Computed properties of YAgSe2 (Pmm2)

The starting structure is a calculated one from the Alexandria database (agm003179492).

VASP relaxed the cell in r2SCAN, with PBE PAW potentials (Se, Y_sv, Ag), a 450 eV cutoff, Gaussian smearing of 0.1 eV. That geometry also served for the hybrid HSE06 (VASP).

Computing times, on virtual CPUs of a shared Intel Xeon server
Method | k-points | One run
r2SCAN (VASP) | 10×8×10 | not given
r2SCAN (GPAW) | 10×8×10 | 3.2 min on 6 CPUs
rSCAN (VASP) | 10×8×10 | not given
MS0 (VASP) | 10×8×10 | not given
HSE06 (VASP) | 10×8×10 | not given
PBE0 (VASP) | 4×3×4 | not given
One run is the wall time to compute the 4-atom cell from scratch, at fixed geometry with those k-points, plus any analysis of its bands, orbitals and charges, which differs between methods. HSE06 (VASP) takes its exact exchange from every second k-point along each axis. Semilocal runs correct the energies, forces and stresses of PBE0 (VASP) for a coarse k-mesh, and a single run's time leaves them out.

A mobility here is the drift mobility that phonons alone allow, with no impurities, defects or alloy disorder; a Hall mobility can be 0.6 to 2 times that. It is from the Boltzmann equation at the r2SCAN geometry, with bands fitted to a separate HSE06 run and spin–orbit coupling added. The phonons and couplings are PBEsol's, as the program for them takes no meta-GGA. The phonons are adjusted to match the speeds of sound and zone-centre vibrations of r2SCAN (VASP), and PBEsol's permittivity is lowered by a rule tuned to measured ones. In tests with r2SCAN the mobility was 0.7 to 1.2 times the highest measured one for the purest crystals (Si, Ge, GaAs and InP). Across 33 crystals this ratio was typically 1.3, as it was with PBEsol, and between 0.8 and 5 in four cases out of five. A change of under about 10% can be numerical. For electrons and holes, two kinds of valley lie so close in energy that HSE06's usual error could change the mobility greatly.

The crystal is orthorhombic (Pmm2). Its primitive cell in POSCAR format:
YAgSe2
1.0
4.2047 0 0
0 5.4546 0
0 0 4.1446
Se Y Ag
2 1 1
Direct
0 0.5 0.7605
0.5 0 0.3733
0.5 0.5 0.2344
0 0 0.978

Property | Method and value
Band gap (eV) | r2SCAN gives 0.00, HSE06 gives 0.47
Formation energy (eV/atom) | r2SCAN gives −1.345
Volume per atom (Å³) | r2SCAN gives 23.76
Electron mobility at 300 K (mean over directions), in cm²/(V s) | r2SCAN gives 52.5

It has no band gap in r2SCAN. PBE0 typically makes a semiconductor's gap 0.5 eV too wide. The hybrid PBE0 in the program VASP disagrees on the band gap, giving 1.32 eV.

At 0 K, r2SCAN finds no imaginary vibration at the zone centre, though the machine-learned potential SevenNet-l3i5 finds a vibration that is very soft or unstable.